Relaxed structures: In2GaN3

In In2GaN3, every N atom was replaced by P or As. Each began in the structure of In2GaN3, and the atoms and the lattice relaxed within its symmetry.

In2GaN3 (P-4m2), relaxed in PBEsol (our DFT code):
{"group": "P-4m2", "cell": {"a": 3.397, "c": 14.574}, "sites": [["Ga", "2f", 0.5, 0.5, 0.1605], ["In", "1a", 0, 0, 0], ["In", "1c", 0.5, 0.5, 0.5], ["In", "2e", 0, 0, 0.3211], ["N", "2g", 0, 0.5, 0.231], ["N", "2g", 0, 0.5, 0.5895], ["N", "2g", 0, 0.5, 0.91]]}

In2GaN3 (P-4m2), relaxed in vdW-DF3-opt2 (Quantum ESPRESSO):
{"group": "P-4m2", "cell": {"a": 3.415, "c": 14.658}, "sites": [["Ga", "2f", 0.5, 0.5, 0.1606], ["In", "1a", 0, 0, 0], ["In", "1c", 0.5, 0.5, 0.5], ["In", "2e", 0, 0, 0.3213], ["N", "2g", 0, 0.5, 0.2315], ["N", "2g", 0, 0.5, 0.5894], ["N", "2g", 0, 0.5, 0.9102]]}

In2GaP3 (P-4m2), relaxed in HSE06 (our DFT code):
{"group": "P-4m2", "cell": {"a": 4.062, "c": 17.34}, "sites": [["Ga", "2f", 0.5, 0.5, 0.1626], ["In", "1a", 0, 0, 0], ["In", "1c", 0.5, 0.5, 0.5], ["In", "2e", 0, 0, 0.3252], ["P", "2g", 0, 0.5, 0.2373], ["P", "2g", 0, 0.5, 0.5874], ["P", "2g", 0, 0.5, 0.9121]]}

In2GaP3 (P-4m2), relaxed in PBEsol (our DFT code):
{"group": "P-4m2", "cell": {"a": 4.046, "c": 17.258}, "sites": [["Ga", "2f", 0.5, 0.5, 0.1624], ["In", "1a", 0, 0, 0], ["In", "1c", 0.5, 0.5, 0.5], ["In", "2e", 0, 0, 0.3249], ["P", "2g", 0, 0.5, 0.2368], ["P", "2g", 0, 0.5, 0.5876], ["P", "2g", 0, 0.5, 0.9119]]}

In2GaP3 (P-4m2), relaxed in vdW-DF3-opt2 (Quantum ESPRESSO):
{"group": "P-4m2", "cell": {"a": 4.072, "c": 17.377}, "sites": [["Ga", "2f", 0.5, 0.5, 0.1624], ["In", "1a", 0, 0, 0], ["In", "1c", 0.5, 0.5, 0.5], ["In", "2e", 0, 0, 0.3249], ["P", "2g", 0, 0.5, 0.2368], ["P", "2g", 0, 0.5, 0.5876], ["P", "2g", 0, 0.5, 0.912]]}

In2GaAs3 (P-4m2), relaxed in HSE06 (our DFT code):
{"group": "P-4m2", "cell": {"a": 4.214, "c": 17.951}, "sites": [["As", "2g", 0, 0.5, 0.2381], ["As", "2g", 0, 0.5, 0.5871], ["As", "2g", 0, 0.5, 0.9124], ["Ga", "2f", 0.5, 0.5, 0.1628], ["In", "1a", 0, 0, 0], ["In", "1c", 0.5, 0.5, 0.5], ["In", "2e", 0, 0, 0.3258]]}

In2GaAs3 (P-4m2), relaxed in PBEsol (our DFT code):
{"group": "P-4m2", "cell": {"a": 4.201, "c": 17.878}, "sites": [["As", "2g", 0, 0.5, 0.2376], ["As", "2g", 0, 0.5, 0.5873], ["As", "2g", 0, 0.5, 0.9122], ["Ga", "2f", 0.5, 0.5, 0.1627], ["In", "1a", 0, 0, 0], ["In", "1c", 0.5, 0.5, 0.5], ["In", "2e", 0, 0, 0.3255]]}

In2GaAs3 (P-4m2), relaxed in r2SCAN (our DFT code):
{"group": "P-4m2", "cell": {"a": 4.21, "c": 17.946}, "sites": [["As", "2g", 0, 0.5, 0.2376], ["As", "2g", 0, 0.5, 0.5873], ["As", "2g", 0, 0.5, 0.9122], ["Ga", "2f", 0.5, 0.5, 0.1627], ["In", "1a", 0, 0, 0], ["In", "1c", 0.5, 0.5, 0.5], ["In", "2e", 0, 0, 0.3254]]}

In2GaAs3 (P-4m2), relaxed in vdW-DF3-opt2 (Quantum ESPRESSO):
{"group": "P-4m2", "cell": {"a": 4.239, "c": 18.038}, "sites": [["As", "2g", 0, 0.5, 0.2378], ["As", "2g", 0, 0.5, 0.5873], ["As", "2g", 0, 0.5, 0.9123], ["Ga", "2f", 0.5, 0.5, 0.1628], ["In", "1a", 0, 0, 0], ["In", "1c", 0.5, 0.5, 0.5], ["In", "2e", 0, 0, 0.3255]]}
